Relaxed structures: Ta

The crystal structure of Ta was changed from bcc to fcc or Pm-3n. The composition was held, and the atoms and the lattice relaxed within each structure's symmetry.

Ta (Pm-3n), relaxed in PBE (VASP):
{"group": "Pm-3n", "cell": {"a": 5.311}, "sites": [["Ta", "2a", 0, 0, 0], ["Ta", "6c", 0, 0.5, 0.25]]}
